Relaxed structures: MgTa4Rh5

Films of MgTa4Rh5 were cut with (110) or (101) faces. Each has the bulk's composition, and bare surfaces. Indices refer to the conventional cell of the ordered crystal (P4/mmm). On the tetragonal axes of the simpler crystal in which Mg and Ta aren't told apart, (110) is of the type {110} and (101) is of the type {501}. The in-plane lattice was held at the bulk's, and all atoms relaxed.

The (110) surface of MgTa4Rh5 (P4/mmm), 8.2 Å film, relaxed in r2SCAN:
40
Lattice="18.345 0 0 0 4.111 0 0 0 19.1206" pbc="T T F"
Mg 0 2.055 6.09
Rh 2.068 0 6.373
Rh 16.277 0 6.373
Ta 3.582 2.055 6.391
Ta 14.763 2.055 6.391
Rh 5.434 0 6.639
Rh 12.911 0 6.639
Ta 7.096 2.055 6.609
Ta 11.249 2.055 6.609
Rh 9.172 0 6.653
Mg 0 0 8.393
Rh 1.803 2.055 8.435
Rh 16.542 2.055 8.435
Ta 3.456 0 8.508
Ta 14.889 0 8.508
Rh 9.172 2.055 8.504
Ta 7.317 0 8.578
Ta 11.028 0 8.578
Rh 5.337 2.055 8.574
Rh 13.008 2.055 8.574
Rh 5.337 0 10.547
Rh 13.008 0 10.547
Ta 7.317 2.055 10.542
Ta 11.028 2.055 10.542
Rh 9.172 0 10.617
Ta 3.456 2.055 10.612
Ta 14.889 2.055 10.612
Rh 1.803 0 10.686
Rh 16.542 0 10.686
Mg 0 2.055 10.728
Ta 7.096 0 12.511
Ta 11.249 0 12.511
Rh 5.434 2.055 12.481
Rh 9.172 2.055 12.468
Rh 12.911 2.055 12.481
Ta 3.582 0 12.729
Ta 14.763 0 12.729
Rh 2.068 2.055 12.748
Rh 16.277 2.055 12.748
Mg 0 0 13.031

The (110) surface of MgTa4Rh5 (P4/mmm), 8.2 Å film, relaxed in PBEsol:
40
Lattice="18.3653 0 0 0 4.0803 0 0 0 19.1206" pbc="T T F"
Mg 0 2.04 6.111
Rh 2.033 0 6.414
Rh 16.332 0 6.414
Ta 3.551 2.04 6.544
Ta 14.815 2.04 6.544
Rh 9.183 0 6.648
Ta 7.18 2.04 6.63
Ta 11.185 2.04 6.63
Rh 5.462 0 6.652
Rh 12.903 0 6.652
Mg 0 0 8.399
Rh 1.745 2.04 8.455
Rh 9.183 2.04 8.518
Rh 16.62 2.04 8.455
Ta 3.479 0 8.569
Ta 7.33 0 8.583
Ta 11.036 0 8.583
Ta 14.886 0 8.569
Rh 5.407 2.04 8.583
Rh 12.958 2.04 8.583
Rh 5.407 0 10.538
Rh 12.958 0 10.538
Ta 7.33 2.04 10.538
Ta 11.036 2.04 10.538
Rh 9.183 0 10.602
Ta 3.479 2.04 10.551
Ta 14.886 2.04 10.551
Rh 1.745 0 10.665
Rh 16.62 0 10.665
Mg 0 2.04 10.722
Ta 7.18 0 12.491
Ta 11.185 0 12.491
Rh 5.462 2.04 12.468
Rh 9.183 2.04 12.473
Rh 12.903 2.04 12.468
Ta 3.551 0 12.576
Ta 14.815 0 12.576
Rh 2.033 2.04 12.707
Rh 16.332 2.04 12.707
Mg 0 0 13.01

The (101) surface of MgTa4Rh5 (P4/mmm), 11.4 Å film, relaxed in r2SCAN:
40
Lattice="18.5738 0 0 0 2.9069 0 0 0 23.8435" pbc="T T F"
Rh 2.07 1.453 6.631
Ta 10.797 0 6.682
Ta 14.674 0 7.305
Rh 5.075 1.453 7.261
Mg 18.369 0 7.45
Rh 8.729 1.453 7.606
Rh 12.536 1.453 8.104
Ta 3.146 0 8.34
Ta 6.706 0 8.571
Rh 16.306 1.453 8.613
Ta 10.341 0 9.231
Rh 1.2 1.453 9.39
Ta 14.212 0 9.894
Rh 4.933 1.453 10.088
Mg 17.712 0 10.444
Rh 8.08 1.453 10.428
Rh 12.043 1.453 10.951
Ta 2.639 0 11.231
Rh 15.753 1.453 11.618
Ta 6.371 0 11.912
Ta 9.965 0 11.932
Rh 0.584 1.453 12.226
Ta 13.698 0 12.613
Rh 4.294 1.453 12.892
Mg 17.198 0 13.4
Rh 8.257 1.453 13.415
Rh 11.403 1.453 13.756
Ta 2.124 0 13.949
Rh 15.137 1.453 14.454
Ta 5.996 0 14.613
Rh 0.031 1.453 15.231
Ta 9.631 0 15.273
Ta 13.191 0 15.504
Rh 3.801 1.453 15.739
Rh 7.608 1.453 16.237
Mg 16.541 0 16.394
Ta 1.663 0 16.539
Rh 11.262 1.453 16.582
Ta 5.54 0 17.162
Rh 14.267 1.453 17.213

The (101) surface of MgTa4Rh5 (P4/mmm), 11.4 Å film, relaxed in PBEsol:
40
Lattice="18.5905 0 0 0 2.8852 0 0 0 23.8435" pbc="T T F"
Rh 1.975 1.443 6.581
Ta 10.75 0 6.771
Ta 14.638 0 7.297
Rh 5.154 1.443 7.307
Mg 18.324 0 7.418
Rh 8.734 1.443 7.744
Ta 3.167 0 8.216
Rh 12.536 1.443 8.162
Rh 16.3 1.443 8.627
Ta 6.711 0 8.78
Rh 1.22 1.443 9.336
Ta 10.412 0 9.354
Ta 14.256 0 9.882
Rh 4.665 1.443 10.042
Mg 17.756 0 10.406
Rh 8.256 1.443 10.518
Rh 12.14 1.443 11.028
Ta 2.517 0 11.206
Rh 15.813 1.443 11.616
Ta 6.3 0 11.781
Ta 10.052 0 12.062
Rh 0.538 1.443 12.227
Ta 13.835 0 12.638
Rh 4.212 1.443 12.815
Rh 8.096 1.443 13.325
Mg 17.186 0 13.437
Rh 11.686 1.443 13.801
Ta 2.096 0 13.961
Ta 5.939 0 14.489
Rh 15.132 1.443 14.508
Ta 9.641 0 15.063
Rh 0.052 1.443 15.216
Ta 13.184 0 15.628
Rh 3.815 1.443 15.682
Rh 7.618 1.443 16.099
Mg 16.618 0 16.425
Ta 1.714 0 16.546
Rh 11.198 1.443 16.537
Ta 5.602 0 17.073
Rh 14.376 1.443 17.263
